Relaxed structures: SiO2

The amount of Ga in SiO2 was varied, by putting it in place of one Si atom in cells of 36 and 18 atoms. In each cell the atoms and the lattice relaxed.

SiO2 (R-3), relaxed in HSE06:
{"group": "R-3", "cell": {"a": 12.592, "c": 7.379}, "sites": [["O", "18f", 0.0187, 0.304, 0.7791], ["O", "18f", 0.1019, 0.2301, 0.0515], ["Si", "18f", 0.0134, 0.7619, 0.0262]]}

SiO2 (R-3), relaxed in PBEsol:
{"group": "R-3", "cell": {"a": 12.587, "c": 7.239}, "sites": [["O", "18f", 0.0211, 0.2981, 0.7668], ["O", "18f", 0.097, 0.2277, 0.0611], ["Si", "18f", 0.0165, 0.7656, 0.032]]}

SiO2 (R-3), relaxed in r2SCAN:
{"group": "R-3", "cell": {"a": 12.525, "c": 7.161}, "sites": [["O", "18f", 0.0216, 0.2965, 0.7627], ["O", "18f", 0.0957, 0.2276, 0.0621], ["Si", "18f", 0.0177, 0.7666, 0.0344]]}

Ga substituting for Si in SiO2 (R-3), 8.33% Ga, spin-polarized, relaxed in HSE06:
36
Lattice="-6.2363 3.6703 -4.8532 -0.1423 7.4668 5.1387 6.1425 3.4525 -4.9014" pbc="T T T"
O 3.699 4.844 -5.191
O -4.736 4.802 -5.075
Ga -3.219 3.893 -4.974
Si 4.296 6.334 -5.015
O 0.077 12.177 -4.991
Si 3.077 3.432 -4.734
O -1.846 4.518 -4.056
O 3.41 7.224 -3.987
O -1.876 10.852 -3.84
O 2.475 3.604 -3.253
O -4.278 6.538 -3.156
O 1.529 10.917 -3.173
O -2.552 8.515 -2.833
Si -1.359 4.74 -2.558
O 0.245 4.83 -2.563
Si -1.92 9.953 -2.509
Si 2.961 7.369 -2.443
O 1.737 8.422 -2.346
Si -3.149 7.15 -2.207
Si 1.753 4.516 -2.128
O -1.938 6.131 -1.963
Si 1.157 9.882 -1.991
O 2.526 5.915 -1.911
O -0.448 9.795 -1.87
O -1.855 3.55 -1.574
O 4.165 7.919 -1.51
O -2.937 10.704 -1.489
O -3.86 7.419 -0.786
O 1.8 3.724 -0.739
O 1.767 10.443 -0.616
Si 4.708 8.344 -0.055
Si 1.222 2.619 0.285
Si -4.591 8.262 0.345
O 4.069 9.746 0.417
O -0.36 2.828 0.496
O -3.619 9.563 0.623

Ga substituting for Si in SiO2 (R-3), 8.33% Ga, spin-polarized, relaxed in r2SCAN:
36
Lattice="-6.136 3.6377 -4.7481 -0.1563 7.4225 5.0651 6.1337 3.4569 -4.8844" pbc="T T T"
O 3.719 4.812 -5.198
O 0.211 12.047 -5.055
Si 4.265 6.325 -5.034
Ga -3.182 3.838 -4.935
O -4.712 4.764 -4.935
Si 3.152 3.399 -4.671
Si -4.945 6.254 -4.412
O -1.787 4.545 -4.087
O 3.305 7.176 -4.037
O -1.756 10.743 -3.9
O 2.619 3.571 -3.162
O 1.529 10.855 -3.093
O -4.247 6.476 -2.967
O -2.56 8.506 -2.776
Si -1.291 4.706 -2.586
O 0.317 4.705 -2.565
Si 2.916 7.337 -2.478
Si -1.903 9.954 -2.506
O 1.653 8.339 -2.343
Si 1.823 4.465 -2.073
Si -3.049 7.113 -2.113
O -1.791 6.128 -1.977
O 2.553 5.891 -1.872
Si 1.134 9.81 -1.931
O -0.471 9.777 -1.784
O -1.867 3.537 -1.613
O 4.146 7.96 -1.632
O -2.942 10.78 -1.591
O 1.851 3.706 -0.661
O -3.607 7.383 -0.624
O 1.786 10.309 -0.55
Si 4.745 8.305 -0.178
Si -4.473 8.227 0.431
O 4.163 9.702 0.374
O -0.393 2.888 0.496
O -3.61 9.552 0.763

Ga substituting for Si in SiO2 (R-3), 16.7% Ga, spin-polarized, relaxed in HSE06:
18
Lattice="0.1462 0.3616 7.6672 6.0787 3.7692 2.8593 -6.0872 3.9525 2.6143" pbc="T T T"
O 4.178 2.636 2.804
Si 3.037 3.759 2.769
O -3.203 2.204 2.891
O -1.608 4.603 3.661
O 2.346 3.88 4.219
Si -1.243 5.155 5.11
O 0.36 5.325 5.234
Si 1.828 4.732 5.471
O -1.755 4.135 6.266
O 1.896 3.806 6.773
Si -1.689 3.225 7.579
O 1.743 1.479 8.034
Si 1.38 3.029 8.101
O -0.222 3.202 8.221
O -2.738 3.91 8.652
O 2.045 3.769 9.367
O 3.871 5.528 10.061
Ga -2.9 4.418 10.438

Ga substituting for Si in SiO2 (R-3), 16.7% Ga, spin-polarized, relaxed in PBEsol:
18
Lattice="0.0185 0.2406 7.6966 6.1103 3.7787 2.7089 -6.1118 3.8042 2.6705" pbc="T T T"
O 4.215 2.656 2.699
Ga -3.056 3.831 2.704
Si 3.054 3.775 2.692
O -1.614 4.511 3.564
O 2.398 3.866 4.166
Si -1.277 4.993 5.055
O 0.325 5.116 5.244
Si 1.843 4.62 5.49
O 2.807 5.856 5.863
O -1.894 3.948 6.142
O 1.911 3.55 6.703
Si -1.826 3.157 7.553
Si 1.294 2.869 8.049
O 1.632 1.303 8.087
O -0.308 3.087 8.102
O -2.789 3.918 8.596
O 1.913 3.651 9.33
O 3.728 5.437 9.989

Ga substituting for Si in SiO2 (R-3), 16.7% Ga, spin-polarized, relaxed in r2SCAN:
18
Lattice="0.0688 0.331 7.6307 6.0062 3.7727 2.7705 -6.0214 3.8787 2.6498" pbc="T T T"
O 4.208 2.705 2.673
Si 3.003 3.762 2.727
O -3.165 2.142 3.04
O -1.559 4.594 3.559
O 2.426 3.853 4.229
Si -1.233 5.106 5.032
O 0.361 5.162 5.264
Si 1.861 4.653 5.502
O -1.901 4.105 6.133
O 1.958 3.678 6.776
Si -1.806 3.237 7.483
O 1.6 1.382 8.031
O -0.307 3.193 8.049
Si 1.285 2.943 8.066
O -2.792 3.951 8.563
O 1.871 3.671 9.382
O 3.643 5.539 9.93
Ga -2.95 4.289 10.371
